Relaxed structures: Li2MgBi

In Li2MgBi, every Bi atom was replaced by Sn or Sb. Each began in the structure of Li2MgBi, and the atoms and the lattice relaxed within its symmetry.

Li2MgBi (P4/mmm), relaxed in PBE+D3(BJ) (VASP):
{"group": "P4/mmm", "cell": {"a": 4.311, "c": 4.265}, "sites": [["Bi", "1a", 0, 0, 0], ["Li", "2e", 0, 0.5, 0.5], ["Mg", "1c", 0.5, 0.5, 0]]}

Li2MgSn (P4/mmm), relaxed in PBE+D3(BJ) (VASP):
{"group": "P4/mmm", "cell": {"a": 4.482, "c": 3.616}, "sites": [["Li", "2e", 0, 0.5, 0.5], ["Mg", "1c", 0.5, 0.5, 0], ["Sn", "1a", 0, 0, 0]]}

Li2MgSn (P4/mmm), relaxed in r2SCAN (our DFT code):
{"group": "P4/mmm", "cell": {"a": 4.539, "c": 3.712}, "sites": [["Li", "2e", 0, 0.5, 0.5], ["Mg", "1c", 0.5, 0.5, 0], ["Sn", "1a", 0, 0, 0]]}

Li2MgSb (P4/mmm), relaxed in PBE+D3(BJ) (VASP):
{"group": "P4/mmm", "cell": {"a": 4.182, "c": 4.2}, "sites": [["Li", "2e", 0, 0.5, 0.5], ["Mg", "1c", 0.5, 0.5, 0], ["Sb", "1a", 0, 0, 0]]}

Li2MgSb (P4/mmm), relaxed in r2SCAN (our DFT code):
{"group": "P4/mmm", "cell": {"a": 4.241, "c": 4.339}, "sites": [["Li", "2e", 0, 0.5, 0.5], ["Mg", "1c", 0.5, 0.5, 0], ["Sb", "1a", 0, 0, 0]]}

Li2MgSb (P4/mmm), held on the lattice of Li2MgBi, relaxed in PBE (our DFT code):
{"group": "P4/mmm", "cell": {"a": 4.395, "c": 4.398}, "sites": [["Li", "2e", 0, 0.5, 0.5], ["Mg", "1c", 0.5, 0.5, 0], ["Sb", "1a", 0, 0, 0]]}

Li2MgSb (P4/mmm), held on the lattice of Li2MgBi, relaxed in PBE+D3(BJ) (VASP):
{"group": "P4/mmm", "cell": {"a": 4.311, "c": 4.265}, "sites": [["Li", "2e", 0, 0.5, 0.5], ["Mg", "1c", 0.5, 0.5, 0], ["Sb", "1a", 0, 0, 0]]}

Li2MgSb (P4/mmm), held on the lattice of Li2MgBi, relaxed in r2SCAN (our DFT code):
{"group": "P4/mmm", "cell": {"a": 4.353, "c": 4.406}, "sites": [["Li", "2e", 0, 0.5, 0.5], ["Mg", "1c", 0.5, 0.5, 0], ["Sb", "1a", 0, 0, 0]]}
